Relaxed structures: Y4Au3Zn

Biaxial strain was applied to Y4Au3Zn in the (001) plane. Positive strain is tensile. The atoms and the rest of the lattice relaxed, so that the only stress is the imposed one.

Y4Au3Zn (P4/mmm), relaxed in PBEsol:
{"group": "P4/mmm", "cell": {"a": 3.55, "c": 14.094}, "sites": [["Au", "1c", 0.5, 0.5, 0], ["Au", "2h", 0.5, 0.5, 0.2547], ["Y", "2g", 0, 0, 0.1261], ["Y", "2g", 0, 0, 0.3768], ["Zn", "1d", 0.5, 0.5, 0.5]]}

Y4Au3Zn (P4/mmm), relaxed in r2SCAN+SOC:
{"group": "P4/mmm", "cell": {"a": 3.578, "c": 14.249}, "sites": [["Au", "1c", 0.5, 0.5, 0], ["Au", "2h", 0.5, 0.5, 0.2548], ["Y", "2g", 0, 0, 0.1258], ["Y", "2g", 0, 0, 0.3754], ["Zn", "1d", 0.5, 0.5, 0.5]]}

Y4Au3Zn (P4/mmm), relaxed in HSE06:
{"group": "P4/mmm", "cell": {"a": 3.615, "c": 14.178}, "sites": [["Au", "1c", 0.5, 0.5, 0], ["Au", "2h", 0.5, 0.5, 0.2538], ["Y", "2g", 0, 0, 0.1255], ["Y", "2g", 0, 0, 0.3752], ["Zn", "1d", 0.5, 0.5, 0.5]]}

Y4Au3Zn (P4/mmm), -1% biaxial strain in the (001) plane, relaxed in r2SCAN:
{"group": "P4/mmm", "cell": {"a": 3.547, "c": 14.416}, "sites": [["Au", "1c", 0.5, 0.5, 0], ["Au", "2h", 0.5, 0.5, 0.2542], ["Y", "2g", 0, 0, 0.1261], ["Y", "2g", 0, 0, 0.3761], ["Zn", "1d", 0.5, 0.5, 0.5]]}

Y4Au3Zn (P4/mmm), -1% biaxial strain in the (001) plane, relaxed in PBEsol:
{"group": "P4/mmm", "cell": {"a": 3.515, "c": 14.249}, "sites": [["Au", "1c", 0.5, 0.5, 0], ["Au", "2h", 0.5, 0.5, 0.2545], ["Y", "2g", 0, 0, 0.1263], ["Y", "2g", 0, 0, 0.3769], ["Zn", "1d", 0.5, 0.5, 0.5]]}

Y4Au3Zn (P4/mmm), -1% biaxial strain in the (001) plane, relaxed in r2SCAN+SOC:
{"group": "P4/mmm", "cell": {"a": 3.542, "c": 14.396}, "sites": [["Au", "1c", 0.5, 0.5, 0], ["Au", "2h", 0.5, 0.5, 0.2544], ["Y", "2g", 0, 0, 0.126], ["Y", "2g", 0, 0, 0.3755], ["Zn", "1d", 0.5, 0.5, 0.5]]}

Y4Au3Zn (P4/mmm), -1% biaxial strain in the (001) plane, relaxed in HSE06:
{"group": "P4/mmm", "cell": {"a": 3.578, "c": 14.304}, "sites": [["Au", "1c", 0.5, 0.5, 0], ["Au", "2h", 0.5, 0.5, 0.2537], ["Y", "2g", 0, 0, 0.1255], ["Y", "2g", 0, 0, 0.3755], ["Zn", "1d", 0.5, 0.5, 0.5]]}

Y4Au3Zn (P4/mmm), -2% biaxial strain in the (001) plane, relaxed in r2SCAN:
{"group": "P4/mmm", "cell": {"a": 3.512, "c": 14.587}, "sites": [["Au", "1c", 0.5, 0.5, 0], ["Au", "2h", 0.5, 0.5, 0.2538], ["Y", "2g", 0, 0, 0.126], ["Y", "2g", 0, 0, 0.3759], ["Zn", "1d", 0.5, 0.5, 0.5]]}

Y4Au3Zn (P4/mmm), -2% biaxial strain in the (001) plane, relaxed in PBEsol:
{"group": "P4/mmm", "cell": {"a": 3.479, "c": 14.429}, "sites": [["Au", "1c", 0.5, 0.5, 0], ["Au", "2h", 0.5, 0.5, 0.2541], ["Y", "2g", 0, 0, 0.1263], ["Y", "2g", 0, 0, 0.3769], ["Zn", "1d", 0.5, 0.5, 0.5]]}

Y4Au3Zn (P4/mmm), -2% biaxial strain in the (001) plane, relaxed in r2SCAN+SOC:
{"group": "P4/mmm", "cell": {"a": 3.506, "c": 14.566}, "sites": [["Au", "1c", 0.5, 0.5, 0], ["Au", "2h", 0.5, 0.5, 0.2539], ["Y", "2g", 0, 0, 0.126], ["Y", "2g", 0, 0, 0.3755], ["Zn", "1d", 0.5, 0.5, 0.5]]}

Y4Au3Zn (P4/mmm), -2% biaxial strain in the (001) plane, relaxed in HSE06:
{"group": "P4/mmm", "cell": {"a": 3.542, "c": 14.44}, "sites": [["Au", "1c", 0.5, 0.5, 0], ["Au", "2h", 0.5, 0.5, 0.2537], ["Y", "2g", 0, 0, 0.1255], ["Y", "2g", 0, 0, 0.376], ["Zn", "1d", 0.5, 0.5, 0.5]]}

Y4Au3Zn (P4/mmm), -3% biaxial strain in the (001) plane, relaxed in r2SCAN:
{"group": "P4/mmm", "cell": {"a": 3.476, "c": 14.765}, "sites": [["Au", "1c", 0.5, 0.5, 0], ["Au", "2h", 0.5, 0.5, 0.2534], ["Y", "2g", 0, 0, 0.1258], ["Y", "2g", 0, 0, 0.376], ["Zn", "1d", 0.5, 0.5, 0.5]]}

Y4Au3Zn (P4/mmm), -3% biaxial strain in the (001) plane, relaxed in PBEsol:
{"group": "P4/mmm", "cell": {"a": 3.444, "c": 14.607}, "sites": [["Au", "1c", 0.5, 0.5, 0], ["Au", "2h", 0.5, 0.5, 0.2538], ["Y", "2g", 0, 0, 0.1261], ["Y", "2g", 0, 0, 0.377], ["Zn", "1d", 0.5, 0.5, 0.5]]}

Y4Au3Zn (P4/mmm), -3% biaxial strain in the (001) plane, relaxed in r2SCAN+SOC:
{"group": "P4/mmm", "cell": {"a": 3.47, "c": 14.738}, "sites": [["Au", "1c", 0.5, 0.5, 0], ["Au", "2h", 0.5, 0.5, 0.2534], ["Y", "2g", 0, 0, 0.1258], ["Y", "2g", 0, 0, 0.3755], ["Zn", "1d", 0.5, 0.5, 0.5]]}

Y4Au3Zn (P4/mmm), -3% biaxial strain in the (001) plane, relaxed in HSE06:
{"group": "P4/mmm", "cell": {"a": 3.506, "c": 14.614}, "sites": [["Au", "1c", 0.5, 0.5, 0], ["Au", "2h", 0.5, 0.5, 0.2538], ["Y", "2g", 0, 0, 0.1255], ["Y", "2g", 0, 0, 0.3765], ["Zn", "1d", 0.5, 0.5, 0.5]]}

Y4Au3Zn (P4/mmm), -3% biaxial strain in the (001) plane, other dimensions held, relaxed in r2SCAN:
{"group": "P4/mmm", "cell": {"a": 3.476, "c": 14.275}, "sites": [["Au", "1c", 0.5, 0.5, 0], ["Au", "2h", 0.5, 0.5, 0.2546], ["Y", "2g", 0, 0, 0.1266], ["Y", "2g", 0, 0, 0.3777], ["Zn", "1d", 0.5, 0.5, 0.5]]}

Y4Au3Zn (P4/mmm), -3% biaxial strain in the (001) plane, other dimensions held, relaxed in PBEsol:
{"group": "P4/mmm", "cell": {"a": 3.444, "c": 14.094}, "sites": [["Au", "1c", 0.5, 0.5, 0], ["Au", "2h", 0.5, 0.5, 0.2549], ["Y", "2g", 0, 0, 0.1268], ["Y", "2g", 0, 0, 0.3785], ["Zn", "1d", 0.5, 0.5, 0.5]]}

Y4Au3Zn (P4/mmm), -3% biaxial strain in the (001) plane, other dimensions held, relaxed in r2SCAN+SOC:
{"group": "P4/mmm", "cell": {"a": 3.47, "c": 14.249}, "sites": [["Au", "1c", 0.5, 0.5, 0], ["Au", "2h", 0.5, 0.5, 0.2547], ["Y", "2g", 0, 0, 0.1266], ["Y", "2g", 0, 0, 0.3773], ["Zn", "1d", 0.5, 0.5, 0.5]]}

Y4Au3Zn (P4/mmm), -3% biaxial strain in the (001) plane, other dimensions held, relaxed in HSE06:
{"group": "P4/mmm", "cell": {"a": 3.506, "c": 14.181}, "sites": [["Au", "1c", 0.5, 0.5, 0], ["Au", "2h", 0.5, 0.5, 0.2542], ["Y", "2g", 0, 0, 0.1259], ["Y", "2g", 0, 0, 0.3769], ["Zn", "1d", 0.5, 0.5, 0.5]]}
